Relaxed structures: SnGeO4

In SnGeO4, one Ge atom in 4 was replaced by Al, In or Sb. All runs used one cell of 24 atoms, in which the atoms and the lattice relaxed.

Al substituting for Ge in SnGeO4 (Cmmm), 1 in 4, spin-polarized, relaxed in PBE (VASP):
{"group": "Immm", "cell": {"a": 6.538, "b": 6.631, "c": 12.337}, "sites": [["Al", "2d", 0, 0.5, 0], ["Ge", "2b", 0, 0.5, 0.5], ["Ge", "4j", 0, 0.5, 0.2478], ["O", "4e", 0.2074, 0, 0], ["O", "4f", 0.2103, 0, 0.5], ["O", "8l", 0, 0.3163, 0.1264], ["O", "8l", 0, 0.3179, 0.3752], ["O", "8m", 0.2079, 0, 0.2511], ["Sn", "4i", 0, 0, 0.1259], ["Sn", "4i", 0, 0, 0.377]]}

In substituting for Ge in SnGeO4 (Cmmm), 1 in 4, relaxed in PBE (VASP):
{"group": "Immm", "cell": {"a": 6.684, "b": 6.706, "c": 12.529}, "sites": [["Ge", "2b", 0, 0.5, 0.5], ["Ge", "4j", 0, 0.5, 0.2551], ["In", "2d", 0, 0.5, 0], ["O", "4e", 0.202, 0, 0], ["O", "4f", 0.1918, 0, 0.5], ["O", "8l", 0, 0.3087, 0.1427], ["O", "8l", 0, 0.3196, 0.3777], ["O", "8m", 0.2074, 0, 0.2508], ["Sn", "4i", 0, 0, 0.1275], ["Sn", "4i", 0, 0, 0.3747]]}

Sb substituting for Ge in SnGeO4 (Cmmm), 1 in 4, relaxed in PBE (VASP):
{"group": "Immm", "cell": {"a": 6.644, "b": 6.734, "c": 12.575}, "sites": [["Ge", "2b", 0, 0.5, 0.5], ["Ge", "4j", 0, 0.5, 0.2566], ["O", "4e", 0.205, 0, 0], ["O", "4f", 0.1973, 0, 0.5], ["O", "8l", 0, 0.3143, 0.1309], ["O", "8l", 0, 0.3169, 0.3767], ["O", "8m", 0.2079, 0, 0.2491], ["Sb", "2d", 0, 0.5, 0], ["Sn", "4i", 0, 0, 0.1253], ["Sn", "4i", 0, 0, 0.3719]]}
